Crystal record: Nb4Ni2C (Fd-3m)

The starting structure is Materials Project mp-864841.

Method
VASP relaxed the atoms and the lattice in PBE, with PBE PAW potentials (C, Ni_pv, Nb_pv), a 520 eV cutoff, Gaussian smearing of 0.1 eV and 4×4×4 k-points along the computed cell's own vectors. The spins are collinear and spin–orbit coupling is left out, so no moment has an orbital part. An atom's moment is the part within a sphere round it, so the atoms' moments needn't add up to the cell's.

Computing times, on virtual CPUs of a shared server
Method | k-points | Work | Runs | Total CPU time
PBE (VASP) | 4×4×4 | 1 cell of 28 atoms, relaxed | 4 | 4.5 h
A total includes any relaxation, mostly from another method's geometry, and further runs for band edges, spin states, other properties or references, whose cells and meshes can differ.

The PBE formation energy is against the pure elements, each relaxed by the same method, and has no fitted corrections. In a test on known compounds, such values lay typically 0.05 eV per atom from measured enthalpies, and over 0.18 in one case of ten. It doesn't show whether the crystal is stable against other compounds.

Results
Property | Method and value
Net spin moment of the 28-atom cell | PBE gives 0.00 μB
Formation energy | PBE gives −0.348 eV/atom
Volume | PBE gives 14.42 Å³ per atom

In PBE the state given has no atom with a moment of 0.1 μB or more, and no gap or one of under 0.1 eV. Its spins started with sizes of 1.5 μB on Ni. The crystal was first relaxed from a start with parallel spins, and two other patterns of signs were then tried at that geometry. Both ended with much the same moments as the first. An order that wasn't tried may lie lower. The relaxation kept the symmetry of the atoms and their starting spins. Any distortions of under 0.02 Å were then averaged out.

Structure
The crystal is cubic (Fd-3m). Its 28-atom cell in JSON:
{"lattice_angstrom": [[0.0, 5.8657, 5.8657], [5.8657, 0.0, 5.8657], [5.8657, 5.8657, 0.0]], "species": ["C", "C", "C", "C", "Ni", "Ni", "Ni", "Ni", "Ni", "Ni", "Ni", "Ni", "Nb", "Nb", "Nb", "Nb", "Nb", "Nb", "Nb", "Nb", "Nb", "Nb", "Nb", "Nb", "Nb", "Nb", "Nb", "Nb"], "fractional": [[0.625, 0.125, 0.625], [0.125, 0.625, 0.625], [0.625, 0.625, 0.125], [0.625, 0.625, 0.625], [0.3296, 0.3296, 0.3296], [0.3296, 0.3296, 0.0111], [0.0111, 0.3296, 0.3296], [0.3296, 0.0111, 0.3296], [0.9204, 0.9204, 0.9204], [0.9204, 0.9204, 0.2389], [0.9204, 0.2389, 0.9204], [0.2389, 0.9204, 0.9204], [0.9334, 0.5666, 0.5666], [0.5666, 0.9334, 0.9334], [0.5666, 0.9334, 0.5666], [0.5666, 0.5666, 0.9334], [0.9334, 0.5666, 0.9334], [0.9334, 0.9334, 0.5666], [0.6834, 0.3166, 0.6834], [0.3166, 0.6834, 0.3166], [0.3166, 0.6834, 0.6834], [0.6834, 0.6834, 0.3166], [0.6834, 0.3166, 0.3166], [0.3166, 0.3166, 0.6834], [0.125, 0.125, 0.125], [0.125, 0.125, 0.625], [0.625, 0.125, 0.125], [0.125, 0.625, 0.125]]}

Spin moments in μB, in the same order of atoms:
PBE: 0.00 0.00 0.00 0.00 0.00 0.00 0.00 0.00 0.00 0.00 0.00 0.00 0.00 0.00 0.00 0.00 0.00 0.00 0.00 0.00 0.00 0.00 0.00 0.00 0.00 0.00 0.00 0.00

Experiment
The measured lattice constant a is 11.64 Å (quoted by Liu et al., 2024; one of 2 reports), while PBE gives 11.731 Å.